Relaxed structures: SrMoO4

In SrMoO4, one Mo atom in 4 was replaced by Ga or As. All runs used one cell of 24 atoms, in which the atoms and the lattice relaxed.

Ga substituting for Mo in SrMoO4 (I41/a), 1 in 4, spin-polarized, relaxed in r2SCAN (VASP):
24
Lattice="-2.7141 -2.7097 -6.0242 2.7141 2.7097 -6.0242 5.4287 -5.4199 0" pbc="T T T"
O 3.999 -4.688 -10.022
O 1.328 -0.775 -9.983
Mo 2.714 -5.42 -9.033
Sr 0 -2.71 -8.99
Ga 2.714 0 -9.013
O 3.526 -1.368 -8.086
O 1.903 1.368 -8.086
O 3.45 -6.701 -8.045
O 1.979 -4.138 -8.045
O 4.711 -4.151 -7.018
O 0.784 -1.294 -6.996
Mo 0 -5.395 -6.033
Sr 2.756 -2.677 -6.039
Sr 8.101 -2.743 -6.039
Mo 0 -0.025 -6.033
O 4.137 -6.203 -5.085
O 1.292 -4.637 -5.085
O 4.172 -0.695 -4.999
O 1.256 0.695 -4.999
O 4.144 -3.442 -3.998
O 1.386 -1.935 -3.959
Sr 2.714 -5.42 -3.054
O 3.432 -3.979 -0.994
O 1.93 -1.416 -0.972

Ga substituting for Mo in SrMoO4 (I41/a), 1 in 4, spin-polarized, relaxed in PBEsol (Quantum ESPRESSO):
24
Lattice="-2.6897 -2.6927 -5.938 2.6897 2.6927 -5.938 5.3848 -5.3909 0" pbc="T T T"
O 3.969 -4.651 -9.887
O 1.356 -0.836 -9.884
Mo 2.694 -5.39 -8.897
Sr 0.001 -2.694 -8.882
O 3.434 -6.67 -7.913
O 1.954 -4.109 -7.913
O 3.549 -1.315 -7.922
O 1.833 1.312 -7.922
O 4.657 -4.138 -6.937
O 0.794 -1.294 -6.908
Mo -0.011 -5.364 -5.947
Sr 2.714 -2.657 -5.936
Mo 0.014 -0.024 -5.947
Sr 2.668 2.654 -5.936
O 4.105 -6.165 -5
O 1.282 -4.614 -5
O 4.129 -0.731 -4.922
O 1.253 0.728 -4.922
O 4.108 -3.436 -3.949
O 1.336 -1.86 -3.946
Sr 2.694 -5.39 -3.001
Ga 0.001 -2.694 -2.971
O 3.42 -3.949 -0.999
O 1.898 -1.401 -0.97

As substituting for Mo in SrMoO4 (I41/a), 1 in 4, spin-polarized, relaxed in r2SCAN (VASP):
24
Lattice="-2.6954 -2.693 -6.0157 2.6954 2.693 -6.0157 5.3895 -5.3847 0" pbc="T T T"
O 3.976 -4.651 -10.015
O 1.456 -0.73 -9.936
Sr 0 -2.693 -8.998
As 2.695 0 -9.02
O 3.425 -1.239 -8.105
O 1.965 1.239 -8.105
O 3.428 -6.666 -8.041
O 1.961 -4.104 -8.041
O 4.669 -4.094 -7.008
O 0.724 -1.305 -6.965
Mo 0.011 -5.38 -6.014
Mo 5.378 -5.39 -6.014
Sr 2.685 -2.661 -6.016
Sr 2.705 2.662 -6.016
O 4.064 -6.112 -5.074
O 1.325 -4.658 -5.074
O 4.117 -0.719 -5.014
O 1.273 0.719 -5.014
O 4.108 -3.426 -4
O 1.239 -1.962 -3.92
Sr 2.694 -5.385 -3.033
Mo 5.39 -2.692 -3.013
O 3.415 -3.983 -0.992
O 1.971 -1.388 -0.949

As substituting for Mo in SrMoO4 (I41/a), 1 in 4, spin-polarized, relaxed in PBEsol (Quantum ESPRESSO):
24
Lattice="-2.6773 -2.6752 -5.9585 2.6773 2.6752 -5.9585 5.3523 -5.3481 0" pbc="T T T"
O 3.953 -4.608 -9.93
O 1.44 -0.754 -9.871
Sr -0.001 -2.675 -8.92
As 2.677 0.001 -8.932
O 3.415 -6.624 -7.957
O 1.936 -4.073 -7.957
O 3.431 -1.237 -7.994
O 1.923 1.238 -7.994
O 4.616 -4.064 -6.948
O 0.724 -1.3 -6.911
Mo 0.008 -5.347 -5.958
Mo 5.343 -5.35 -5.958
Sr 2.657 -2.643 -5.958
Sr 2.696 2.644 -5.958
O 4.034 -6.075 -5.014
O 1.317 -4.623 -5.014
O 4.084 -0.735 -4.962
O 1.27 0.736 -4.962
O 4.076 -3.414 -3.972
O 1.236 -1.92 -3.913
Sr 2.676 -5.349 -2.996
Mo 5.353 -2.673 -2.986
O 3.413 -3.958 -0.989
O 1.953 -1.374 -0.952
